Crystal record: V2PtNiSi4 (Pm)

This crystal was modelled from Co2PtNiSi4 (Pm; itself made from NiSi by substitution) by replacing Co by V.

Method
VASP relaxed the cell in PBE, with PBE PAW potentials (Si, V_sv, Ni, Pt), a 500 eV cutoff, Gaussian smearing of 0.1 eV. A copy was also relaxed with the machine-learned potential PET-OMat-S.

Computing times, on virtual CPUs of a shared server
Method | k-points | One run
PBE (VASP) | 7×11×6 | 2.7 min on 2 CPUs
SCAN (VASP) | 7×11×6 | 6.9 min on 8 CPUs
PET-OMat-S | n/a | under 1 s on 1 CPU
One run is the wall time to compute the 8-atom cell from scratch, at fixed geometry with those k-points, plus any analysis of its bands, orbitals and charges, which differs between methods.

The density of states is a broadened average over interpolated bands, and can be 20% or more from the value at the Fermi level itself. The properties listed below are for a state with no moment on Ni.

Structure
data_V2PtNiSi4
_symmetry_space_group_name_H-M 'Pm'
_symmetry_Int_Tables_number 6
_cell_length_a 5.586
_cell_length_b 3.243
_cell_length_c 6.159
_cell_angle_alpha 90
_cell_angle_beta 90.63
_cell_angle_gamma 90
loop_
_atom_site_label
_atom_site_fract_x
_atom_site_fract_y
_atom_site_fract_z
Si1 0.8383 0.5 0.5545
Si2 0.1651 0 0.432
Si3 0.3382 0.5 0.9393
Si4 0.6647 0 0.0843
V1 0.9987 0 0.8365
V2 0.9966 0.5 0.1594
Ni1 0.4967 0.5 0.3012
Pt1 0.5018 0 0.6927

Properties
Property | Method and value
Formation energy (eV/atom) | PBE gives −0.401, PET-OMat-S gives −0.394
Volume per atom (Å³) | PBE gives 13.95, PET-OMat-S gives 13.95
Bulk modulus (GPa) | PET-OMat-S gives 157
Density of states at E_F (states/eV per atom) | PBE gives 0.39

It has no band gap in PBE, and the states at the Fermi level are mainly V d.

Stability
At 0 K, PET-OMat-S finds no imaginary vibration in a supercell of 16 atoms.